Relaxed structures: Ba2ZnSe3

One point defect at a time was put into Ba2ZnSe3: Se vacancy (site 3 of 3); Se interstitial. The perfect cell has 48 atoms. Its lattice was held, and the atoms relaxed.

Ba2ZnSe3 (Pnma), relaxed in HSE06:
{"group": "Pnma", "cell": {"a": 9.204, "b": 4.423, "c": 17.74}, "sites": [["Ba", "4c", 0.0817, 0.25, 0.2133], ["Ba", "4c", 0.2493, 0.75, 0.4574], ["Se", "4c", 0.0051, 0.75, 0.6014], ["Se", "4c", 0.127, 0.75, 0.0715], ["Se", "4c", 0.181, 0.25, 0.7733], ["Zn", "4c", 0.136, 0.25, 0.6357]]}

Ba2ZnSe3 (Pnma), relaxed in PBEsol:
{"group": "Pnma", "cell": {"a": 9.026, "b": 4.367, "c": 17.476}, "sites": [["Ba", "4c", 0.0821, 0.75, 0.2124], ["Ba", "4c", 0.249, 0.25, 0.4568], ["Se", "4c", 0.0053, 0.25, 0.6013], ["Se", "4c", 0.1234, 0.25, 0.0707], ["Se", "4c", 0.1822, 0.75, 0.774], ["Zn", "4c", 0.1368, 0.75, 0.6356]]}

Ba2ZnSe3 (Pnma), relaxed in r2SCAN:
{"group": "Pnma", "cell": {"a": 9.186, "b": 4.428, "c": 17.756}, "sites": [["Ba", "4c", 0.0824, 0.25, 0.2127], ["Ba", "4c", 0.2486, 0.75, 0.4566], ["Se", "4c", 0.0068, 0.75, 0.602], ["Se", "4c", 0.1271, 0.75, 0.071], ["Se", "4c", 0.1808, 0.25, 0.7729], ["Zn", "4c", 0.1372, 0.25, 0.6358]]}

A neutral Se vacancy (site 3 of 3) in Ba2ZnSe3 (Pnma), 48-atom cell, relaxed in HSE06:
47
Lattice="0 -8.8467 0 9.2043 0 0 0 4.4234 17.7402" pbc="T T T"
Ba 2.299 -7.761 0.738
Ba 2.297 -3.329 0.747
Se 8.024 -7.76 1.262
Se 8.028 -3.336 1.263
Se 4.639 -5.55 1.793
Se 4.64 -1.13 1.795
Zn 5.841 -7.762 2.391
Zn 5.852 -3.346 2.407
Ba 8.441 -5.563 3.782
Ba 8.443 -1.136 3.778
Se 1.661 -7.775 4.007
Se 1.647 -3.36 4.035
Se 6.254 1.069 4.836
Se 6.266 -3.347 4.853
Ba 3.849 -5.564 5.069
Ba 3.838 -1.145 5.071
Zn 1.24 1.073 6.443
Zn 1.244 -3.37 6.475
Se 0.04 -5.603 7.102
Se 0.056 -1.131 7.079
Se 3.439 -3.366 7.586
Se 3.416 1.062 7.599
Ba 6.84 1.034 8.071
Ba 6.95 -3.309 8.162
Ba 2.353 -5.535 9.6
Ba 2.338 -1.185 9.624
Se 5.808 -5.577 10.117
Se 5.776 -1.103 10.151
Se 0.057 -3.426 10.605
Zn 8.223 -0.459 11.134
Zn 7.87 -5.241 11.31
Ba 5.361 1.095 12.647
Ba 5.358 -3.224 12.657
Se 2.918 -5.552 12.857
Se 2.911 -1.078 12.885
Se 7.535 -1.08 13.72
Se 7.549 3.304 13.685
Ba 0.73 -3.301 13.898
Ba 0.734 1.071 13.999
Zn 3.347 -1.11 15.329
Zn 3.328 3.306 15.3
Se 4.538 -3.334 15.919
Se 4.539 1.107 15.938
Se 1.173 -1.12 16.475
Se 1.151 3.308 16.453
Ba 6.898 -1.118 16.949
Ba 6.884 3.304 16.983

A neutral Se vacancy (site 3 of 3) in Ba2ZnSe3 (Pnma), 48-atom cell, relaxed in PBEsol:
47
Lattice="0 -8.7344 0 9.0264 0 0 0 4.3672 17.476" pbc="T T T"
Ba 2.257 -7.661 0.735
Ba 2.257 -3.288 0.746
Se 7.903 -7.659 1.232
Se 7.906 -3.292 1.231
Se 4.554 -5.476 1.765
Se 4.554 -1.111 1.767
Zn 5.737 -7.66 2.361
Zn 5.745 -3.296 2.369
Ba 8.273 -5.483 3.708
Ba 8.279 -1.113 3.705
Se 1.641 -7.663 3.934
Se 1.629 -3.308 3.96
Se 6.153 -3.294 4.794
Se 6.148 1.064 4.786
Ba 3.774 -5.484 5.014
Ba 3.76 -1.117 5.017
Zn 1.226 1.072 6.349
Zn 1.227 -3.313 6.379
Se 0.037 -5.513 6.997
Se 0.06 -1.106 6.971
Se 3.402 -3.307 7.494
Se 3.384 1.074 7.503
Ba 6.802 -3.271 8.017
Ba 6.737 1.026 7.971
Ba 2.276 -5.441 9.47
Ba 2.283 -1.141 9.486
Se 5.66 -5.498 9.959
Se 5.638 -1.103 9.993
Se 0.004 -3.296 10.472
Zn 8.035 -0.64 10.982
Zn 7.743 -5.221 11.124
Ba 5.255 -3.215 12.446
Ba 5.274 1.076 12.433
Se 2.851 -5.491 12.649
Se 2.851 -1.069 12.674
Se 7.384 -1.091 13.509
Se 7.397 3.261 13.495
Ba 0.73 -3.268 13.721
Ba 0.719 1.055 13.782
Zn 3.277 -1.095 15.095
Zn 3.259 3.256 15.074
Se 4.445 -3.294 15.681
Se 4.456 1.089 15.7
Se 1.116 -1.104 16.235
Se 1.098 3.26 16.219
Ba 6.762 -1.106 16.688
Ba 6.753 3.264 16.714

A neutral Se vacancy (site 3 of 3) in Ba2ZnSe3 (Pnma), 48-atom cell, relaxed in r2SCAN:
47
Lattice="0 -8.8557 0 9.1865 0 0 0 4.4278 17.756" pbc="T T T"
Ba 2.3 -7.769 0.752
Ba 2.299 -3.333 0.762
Se 8.007 -7.769 1.257
Se 8.011 -3.34 1.257
Se 4.645 -5.556 1.806
Se 4.646 -1.131 1.807
Zn 5.841 -7.771 2.399
Zn 5.85 -3.349 2.412
Ba 8.418 -5.568 3.775
Ba 8.422 -1.137 3.77
Se 1.657 -7.78 4.019
Se 1.644 -3.364 4.045
Se 6.242 1.07 4.837
Se 6.251 -3.349 4.85
Ba 3.838 -5.57 5.086
Ba 3.824 -1.144 5.089
Zn 1.25 1.076 6.447
Zn 1.254 -3.372 6.477
Se 0.054 -5.607 7.097
Se 0.073 -1.132 7.069
Se 3.431 -3.368 7.605
Se 3.411 1.066 7.613
Ba 6.938 -3.314 8.149
Ba 6.849 1.031 8.079
Ba 2.338 -5.54 9.622
Ba 2.32 -1.179 9.646
Se 5.801 -5.58 10.121
Se 5.766 -1.109 10.154
Se 0.039 -3.412 10.627
Zn 8.201 -0.495 11.145
Zn 7.838 -5.215 11.325
Ba 5.36 1.094 12.644
Ba 5.344 -3.23 12.659
Se 2.913 -5.56 12.874
Se 2.908 -1.079 12.904
Se 7.521 -1.088 13.722
Se 7.534 3.31 13.687
Ba 0.737 -3.305 13.928
Ba 0.732 1.07 14.008
Zn 3.329 -1.109 15.341
Zn 3.31 3.304 15.312
Se 4.511 -3.339 15.924
Se 4.517 1.107 15.941
Se 1.17 -1.12 16.495
Se 1.147 3.308 16.473
Ba 6.876 -1.121 16.953
Ba 6.864 3.307 16.982

A neutral Se interstitial in Ba2ZnSe3 (Pnma), 48-atom cell, relaxed in HSE06:
49
Lattice="0 -8.8467 0 9.2043 0 0 0 4.4234 17.7402" pbc="T T T"
Ba 2.33 -7.741 0.762
Ba 2.337 -3.318 0.76
Se 8.033 -7.741 1.235
Se 8.035 -3.318 1.228
Se 4.65 -5.524 1.779
Se 4.65 -1.111 1.779
Zn 5.862 -7.741 2.384
Zn 5.865 -3.318 2.385
Ba 8.453 -5.53 3.762
Ba 8.453 -1.105 3.762
Se 1.663 -7.741 3.987
Se 1.66 -3.318 3.995
Se 6.267 -3.318 4.816
Se 6.261 1.106 4.81
Ba 3.841 -5.524 5.068
Ba 3.841 -1.111 5.068
Zn 1.253 -3.318 6.447
Zn 1.235 1.106 6.428
Se 0.041 -5.537 7.038
Se 0.041 -1.098 7.038
Se 3.433 1.106 7.538
Se 3.422 -3.318 7.584
Ba 6.918 -3.318 8.066
Ba 6.849 1.106 8.085
Ba 2.298 -5.581 9.608
Ba 2.298 -1.054 9.608
Se 5.77 -5.478 10.102
Se 5.77 -1.157 10.102
Se 9.177 -3.318 10.648
Se 8.931 1.106 10.622
Zn 7.963 -5.46 11.227
Zn 7.963 -1.175 11.227
Se 2.864 1.106 12.248
Ba 5.464 -3.318 12.574
Ba 5.781 1.106 12.57
Se 2.924 -5.218 12.838
Se 2.924 -1.417 12.838
Se 7.575 -1.187 13.734
Se 7.575 3.399 13.734
Ba 0.689 -3.318 14.056
Ba 0.585 1.106 14.139
Zn 3.359 -1.118 15.291
Zn 3.359 3.329 15.291
Se 4.55 1.106 15.808
Se 4.559 -3.318 15.922
Se 1.198 -1.108 16.495
Se 1.198 3.32 16.495
Ba 6.852 -1.113 16.987
Ba 6.852 3.325 16.987

A neutral Se interstitial in Ba2ZnSe3 (Pnma), 48-atom cell, relaxed in PBEsol:
49
Lattice="0 -8.7344 0 9.0264 0 0 0 4.3672 17.476" pbc="T T T"
Ba 2.291 -7.643 0.766
Ba 2.297 -3.275 0.763
Se 7.915 -7.643 1.199
Se 7.918 -3.275 1.199
Se 4.566 -5.454 1.75
Se 4.566 -1.097 1.75
Zn 5.759 -7.643 2.34
Zn 5.762 -3.275 2.348
Ba 8.285 -5.46 3.686
Ba 8.285 -1.091 3.686
Se 1.641 -7.643 3.917
Se 1.636 -3.275 3.923
Se 6.149 1.092 4.747
Se 6.157 -3.275 4.758
Ba 3.764 -5.453 5.007
Ba 3.764 -1.097 5.007
Zn 1.213 1.092 6.334
Zn 1.23 -3.275 6.352
Se 0.034 -5.466 6.933
Se 0.034 -1.084 6.933
Se 3.394 1.092 7.436
Se 3.386 -3.275 7.482
Ba 6.783 -3.275 7.943
Ba 6.709 1.092 7.95
Ba 2.237 -5.508 9.462
Ba 2.237 -1.043 9.462
Se 5.622 -5.413 9.944
Se 5.622 -1.138 9.944
Se 9.004 -3.275 10.497
Se 8.753 1.092 10.452
Zn 7.8 -5.393 11.063
Zn 7.8 -1.158 11.063
Se 2.8 1.092 12.001
Ba 5.375 -3.275 12.376
Ba 5.671 1.092 12.388
Se 2.863 -5.141 12.641
Se 2.863 -1.41 12.641
Se 7.429 -1.173 13.547
Se 7.429 3.356 13.547
Ba 0.68 -3.275 13.879
Ba 0.605 1.092 13.934
Zn 3.282 -1.106 15.074
Zn 3.282 3.289 15.074
Se 4.453 1.092 15.569
Se 4.47 -3.275 15.687
Se 1.14 -1.094 16.275
Se 1.14 3.278 16.275
Ba 6.725 -1.095 16.72
Ba 6.725 3.278 16.72

A neutral Se interstitial in Ba2ZnSe3 (Pnma), 48-atom cell, relaxed in r2SCAN:
49
Lattice="0 -8.8557 0 9.1865 0 0 0 4.4278 17.756" pbc="T T T"
Ba 2.333 -7.749 0.78
Ba 2.339 -3.321 0.776
Se 8.018 -7.749 1.227
Se 8.02 -3.321 1.223
Se 4.658 -5.53 1.789
Se 4.658 -1.112 1.789
Zn 5.861 -7.749 2.385
Zn 5.865 -3.321 2.388
Ba 8.427 -5.536 3.753
Ba 8.427 -1.106 3.753
Se 1.656 -7.749 3.998
Se 1.652 -3.321 4.006
Se 6.251 -3.321 4.812
Se 6.245 1.107 4.805
Ba 3.825 -5.53 5.082
Ba 3.825 -1.112 5.082
Zn 1.257 -3.321 6.45
Zn 1.239 1.107 6.432
Se 0.051 -5.543 7.033
Se 0.051 -1.099 7.033
Se 3.411 -3.321 7.596
Se 3.421 1.107 7.551
Ba 6.907 -3.321 8.062
Ba 6.835 1.107 8.076
Ba 2.279 -5.586 9.625
Ba 2.279 -1.056 9.625
Se 5.756 -5.485 10.105
Se 5.756 -1.157 10.105
Se 8.898 1.107 10.635
Se 9.144 -3.321 10.671
Zn 7.936 -5.469 11.236
Zn 7.936 -1.172 11.236
Se 2.86 1.107 12.23
Ba 5.469 -3.321 12.577
Ba 5.77 1.107 12.585
Se 2.928 -5.223 12.865
Se 2.928 -1.419 12.865
Se 7.57 -1.186 13.74
Se 7.57 3.399 13.74
Ba 0.695 -3.321 14.083
Ba 0.611 1.107 14.155
Zn 3.344 -1.121 15.313
Zn 3.344 3.335 15.313
Se 4.524 1.107 15.816
Se 4.539 -3.321 15.927
Se 1.198 -1.11 16.521
Se 1.198 3.324 16.521
Ba 6.839 -1.113 16.986
Ba 6.839 3.326 16.986
